Relaxed structures: HfTi2TaSi8

One point defect at a time was put into HfTi2TaSi8: Si vacancy (site 3 of 8); Si vacancy (site 4 of 8). The perfect cell has 24 atoms. Its lattice was held, and the atoms relaxed.

HfTi2TaSi8 (Pm), relaxed in PBE (VASP):
{"group": "Pm", "cell": {"a": 7.163, "b": 3.604, "c": 7.209, "beta": 104.42}, "sites": [["Hf", "1b", 0.5518, 0.5, 0.2093], ["Si", "1a", 0.1273, 0, 0.5076], ["Si", "1a", 0.2686, 0, 0.1024], ["Si", "1a", 0.627, 0, 0.5094], ["Si", "1a", 0.7827, 0, 0.1038], ["Si", "1b", 0.2153, 0.5, 0.8711], ["Si", "1b", 0.377, 0.5, 0.5114], ["Si", "1b", 0.7211, 0.5, 0.8732], ["Si", "1b", 0.878, 0.5, 0.5085], ["Ta", "1b", 0.055, 0.5, 0.2177], ["Ti", "1a", 0.4484, 0, 0.7948], ["Ti", "1a", 0.9479, 0, 0.7909]]}

A neutral Si vacancy (site 3 of 8) in HfTi2TaSi8 (Pm), 24-atom cell, relaxed in PBE (VASP):
23
Lattice="0 7.2083 0 1.8121 -3.6042 -6.9299 -7.2087 3.6042 -0.0293" pbc="T T T"
Ta -3.976 1.802 -6.65
Ta -3.949 5.406 -6.61
Si -2.008 0.111 -5.98
Si -2.008 3.493 -5.98
Si 0.547 -1.802 -5.444
Si 0.445 1.802 -5.391
Si -5.085 3.599 -5.086
Si -5.085 7.213 -5.086
Si -2.388 5.406 -4.351
Ti -0.432 -0.056 -3.825
Ti -0.432 3.66 -3.825
Hf -4.9 1.802 -3.097
Hf -4.884 5.406 -3.135
Si -2.834 3.533 -2.635
Si -2.834 7.279 -2.635
Si -0.504 1.802 -2.009
Si -0.4 5.406 -1.925
Si -6.101 3.625 -1.564
Si -6.101 7.188 -1.564
Si -3.312 5.406 -0.912
Si -3.339 1.802 -0.785
Ti -1.395 3.613 -0.346
Ti -1.395 7.199 -0.346

A neutral Si vacancy (site 4 of 8) in HfTi2TaSi8 (Pm), 24-atom cell, relaxed in PBE (VASP):
23
Lattice="0 7.2083 0 1.8121 -3.6042 -6.9299 -7.2087 3.6042 -0.0293" pbc="T T T"
Ta -3.995 1.853 -6.583
Ta -3.995 5.355 -6.583
Si -1.973 3.604 -6.058
Si 0.406 -1.787 -5.457
Si 0.406 1.787 -5.457
Si -5.2 3.604 -5.082
Si -5.124 7.208 -5.135
Si -2.374 1.686 -4.415
Si -2.374 5.523 -4.415
Ti -0.433 0 -3.76
Ti -0.469 3.604 -3.815
Hf -4.883 1.799 -3.142
Hf -4.883 5.41 -3.142
Si -2.838 3.604 -2.664
Si -2.875 7.208 -2.535
Si -0.37 1.783 -1.928
Si -0.37 5.425 -1.928
Si -6.064 7.208 -1.56
Si -5.982 3.604 -1.467
Si -3.345 1.917 -0.779
Si -3.345 5.291 -0.779
Ti -1.324 3.604 -0.403
Ti -1.386 7.208 -0.361
